Relaxed structures: ZrSiO4

The amount of C in ZrSiO4 was varied, by putting it in place of one Si atom in cells of 48 and 24 atoms. In each cell the atoms and the lattice relaxed.

C substituting for Si in ZrSiO4 (I41/amd), 12.5% C, relaxed in HSE06 (VASP):
{"group": "I-42m", "cell": {"a": 9.335, "c": 11.8}, "sites": [["C", "2b", 0, 0, 0.5], ["O", "8i", 0.0824, 0.0824, 0.4242], ["O", "8i", 0.0924, 0.0924, 0.9094], ["O", "8i", 0.1568, 0.1568, 0.2221], ["O", "8i", 0.1594, 0.1594, 0.7168], ["O", "16j", 0.0898, 0.4055, 0.3408], ["O", "16j", 0.1548, 0.3387, 0.0378], ["Si", "2a", 0, 0, 0], ["Si", "4d", 0, 0.5, 0.25], ["Si", "8i", 0.2477, 0.2477, 0.1288], ["Zr", "4c", 0, 0.5, 0], ["Zr", "4e", 0, 0, 0.2586], ["Zr", "8i", 0.2493, 0.2493, 0.3804]]}

C substituting for Si in ZrSiO4 (I41/amd), 12.5% C, relaxed in PBEsol (Quantum ESPRESSO):
{"group": "I-42m", "cell": {"a": 9.321, "c": 11.799}, "sites": [["C", "2b", 0, 0, 0.5], ["O", "8i", 0.0828, 0.0828, 0.424], ["O", "8i", 0.0926, 0.0926, 0.9087], ["O", "8i", 0.1564, 0.1564, 0.2225], ["O", "8i", 0.1592, 0.1592, 0.7174], ["O", "16j", 0.0899, 0.405, 0.3412], ["O", "16j", 0.1544, 0.3389, 0.0374], ["Si", "2a", 0, 0, 0], ["Si", "4d", 0, 0.5, 0.25], ["Si", "8i", 0.2476, 0.2476, 0.1288], ["Zr", "4c", 0, 0.5, 0], ["Zr", "4e", 0, 0, 0.2581], ["Zr", "8i", 0.2488, 0.2488, 0.3805]]}

C substituting for Si in ZrSiO4 (I41/amd), 12.5% C, relaxed in r2SCAN (VASP):
{"group": "I-42m", "cell": {"a": 9.344, "c": 11.85}, "sites": [["C", "2b", 0, 0, 0.5], ["O", "8i", 0.0829, 0.0829, 0.4242], ["O", "8i", 0.0926, 0.0926, 0.9097], ["O", "8i", 0.1567, 0.1567, 0.2214], ["O", "8i", 0.1592, 0.1592, 0.7164], ["O", "16j", 0.09, 0.4054, 0.3404], ["O", "16j", 0.1547, 0.339, 0.0381], ["Si", "2a", 0, 0, 0], ["Si", "4d", 0, 0.5, 0.25], ["Si", "8i", 0.2478, 0.2478, 0.1287], ["Zr", "4c", 0, 0.5, 0], ["Zr", "4e", 0, 0, 0.2581], ["Zr", "8i", 0.2491, 0.2491, 0.3804]]}

C substituting for Si in ZrSiO4 (I41/amd), 25% C, relaxed in HSE06 (VASP):
{"group": "P-4m2", "cell": {"a": 6.587, "c": 5.826}, "sites": [["C", "1d", 0, 0, 0.5], ["O", "4j", 0, 0.1651, 0.6541], ["O", "4j", 0, 0.3165, 0.0509], ["O", "4k", 0.1842, 0.5, 0.4183], ["O", "4k", 0.315, 0.5, 0.8171], ["Si", "1b", 0.5, 0.5, 0], ["Si", "2g", 0, 0.5, 0.2344], ["Zr", "1a", 0, 0, 0], ["Zr", "1c", 0.5, 0.5, 0.5], ["Zr", "2g", 0, 0.5, 0.729]]}

C substituting for Si in ZrSiO4 (I41/amd), 25% C, relaxed in PBEsol (Quantum ESPRESSO):
{"group": "P-4m2", "cell": {"a": 6.577, "c": 5.826}, "sites": [["C", "1d", 0, 0, 0.5], ["O", "4j", 0, 0.1657, 0.6547], ["O", "4j", 0, 0.3159, 0.0499], ["O", "4k", 0.1849, 0.5, 0.4186], ["O", "4k", 0.3144, 0.5, 0.8162], ["Si", "1b", 0.5, 0.5, 0], ["Si", "2g", 0, 0.5, 0.234], ["Zr", "1a", 0, 0, 0], ["Zr", "1c", 0.5, 0.5, 0.5], ["Zr", "2g", 0, 0.5, 0.7286]]}

C substituting for Si in ZrSiO4 (I41/amd), 25% C, relaxed in r2SCAN (VASP):
{"group": "P-4m2", "cell": {"a": 6.594, "c": 5.853}, "sites": [["C", "1d", 0, 0, 0.5], ["O", "4j", 0, 0.166, 0.6541], ["O", "4j", 0, 0.3161, 0.0524], ["O", "4k", 0.1845, 0.5, 0.4179], ["O", "4k", 0.3147, 0.5, 0.8179], ["Si", "1b", 0.5, 0.5, 0], ["Si", "2g", 0, 0.5, 0.2349], ["Zr", "1a", 0, 0, 0], ["Zr", "1c", 0.5, 0.5, 0.5], ["Zr", "2g", 0, 0.5, 0.7294]]}
